Relaxed structures: InGaAl2O6

In InGaAl2O6, one Al atom in 8 (site 1 of 2) was replaced by Ge or Cd. All runs used one cell of 40 atoms, in which the atoms and the lattice relaxed.

Ge substituting for Al (site 1 of 2) in InGaAl2O6 (R3), 1 in 8, relaxed in PBE (Quantum ESPRESSO):
{"group": "R3", "cell": {"a": 10.167, "c": 13.834}, "sites": [["Al", "3a", 0, 0, 0.3473], ["Al", "9b", 0.1673, 0.8323, 0.9866], ["Al", "9b", 0.1688, 0.3379, 0.6799], ["Ga", "3a", 0, 0, 0.8677], ["Ga", "9b", 0.0031, 0.499, 0.8602], ["Ge", "3a", 0, 0, 0.6526], ["In", "3a", 0, 0, 0.1354], ["In", "9b", 0.1656, 0.832, 0.4659], ["O", "9b", 0.0102, 0.6986, 0.0781], ["O", "9b", 0.0107, 0.8329, 0.5892], ["O", "9b", 0.0111, 0.1977, 0.079], ["O", "9b", 0.0131, 0.3368, 0.5897], ["O", "9b", 0.0234, 0.1582, 0.7451], ["O", "9b", 0.1567, 0.1546, 0.2565], ["O", "9b", 0.1636, 0.6758, 0.59], ["O", "9b", 0.1771, 0.0313, 0.4122]]}

Cd substituting for Al (site 1 of 2) in InGaAl2O6 (R3), 1 in 8, spin-polarized, relaxed in PBE (Quantum ESPRESSO):
{"group": "R3", "cell": {"a": 10.228, "c": 13.756}, "sites": [["Al", "3a", 0, 0, 0.3479], ["Al", "9b", 0.1661, 0.334, 0.9855], ["Al", "9b", 0.1685, 0.8283, 0.6805], ["Cd", "3a", 0, 0, 0.6353], ["Ga", "3a", 0, 0, 0.8595], ["Ga", "9b", 0.0079, 0.5033, 0.8592], ["In", "3a", 0, 0, 0.1345], ["In", "9b", 0.166, 0.8307, 0.4654], ["O", "9b", 0.0009, 0.3436, 0.2584], ["O", "9b", 0.0121, 0.1971, 0.0798], ["O", "9b", 0.0127, 0.7006, 0.078], ["O", "9b", 0.0153, 0.8092, 0.5851], ["O", "9b", 0.0299, 0.1698, 0.7539], ["O", "9b", 0.1559, 0.1507, 0.2565], ["O", "9b", 0.1684, 0.6739, 0.5914], ["O", "9b", 0.1764, 0.0299, 0.4139]]}
